Ga3In2SbN3As3 (P31m)

Ga3In2SbN3As3 was derived from GaAlNAs (P3m1; itself made from GaN by substitution) by replacing 33.3% of the Al by Sb in an ordered pattern, then replacing Al by In.

Structure relaxed by r2SCAN in the program VASP. Relaxed separately: PBEsol (VASP) and the machine-learned potential MACE-MPA-0.

Computing times, on virtual CPUs of a shared Intel Xeon server
Method | k-points | One run
r2SCAN (VASP) | 5×6×6 | 3.1 min on 4 CPUs
PBEsol (VASP) | 5×6×6 | 4.2 min on 1 CPU
LAK (VASP) | 5×6×6 | 9.4 min on 2 CPUs
HSE06+D3(BJ) (VASP) | 3×3×3 | 9.3 min on 12 CPUs
MACE-MPA-0 | n/a | under 1 s on 1 CPU
One run is the wall time to compute the 12-atom cell from scratch, at fixed geometry with those k-points, plus any analysis of its bands, orbitals and charges, which differs between methods.

The cell's proportions changed by 42% as it relaxed. A machine-learned potential finds that this structure, once disturbed, distorts and gains at least 45 meV per atom. The density of states is a broadened average over interpolated bands, and can be 20% or more from the value at the Fermi level itself.

Formation energy (eV/atom): r2SCAN gives −0.052, PBEsol gives −0.037, MACE-MPA-0 gives −0.013
Volume per atom (Å³): r2SCAN gives 19.33, PBEsol gives 18.51, MACE-MPA-0 gives 21.13
Density of states within 0.4 eV of E_F (states/eV per atom): r2SCAN gives 0.25, PBEsol gives 0.29

It has no band gap in r2SCAN, and the states at the Fermi level are mainly As p and In p.

At 0 K, MACE-MPA-0 finds it unstable, with imaginary vibration at the zone centre (down to 116i cm⁻¹).

The crystal is trigonal (P31m). Its primitive cell in POSCAR format:
Ga3In2SbN3As3
1.0
0 0 8.9268
0 5.477 0
-4.7432 -2.7385 0
N Sb In Ga As
3 1 2 3 3
Direct
0.4285 0 0.6667
0.4128 0.3333 0.3333
0.4128 0.6667 0
0.9381 0 0.6667
0.1621 0.3333 0.3333
0.1621 0.6667 0
0.4791 0 0.997
0.4791 0.3303 0.6667
0.4791 0.6697 0.3364
0.7653 0 0.0786
0.7653 0.4119 0.6667
0.7653 0.5881 0.2547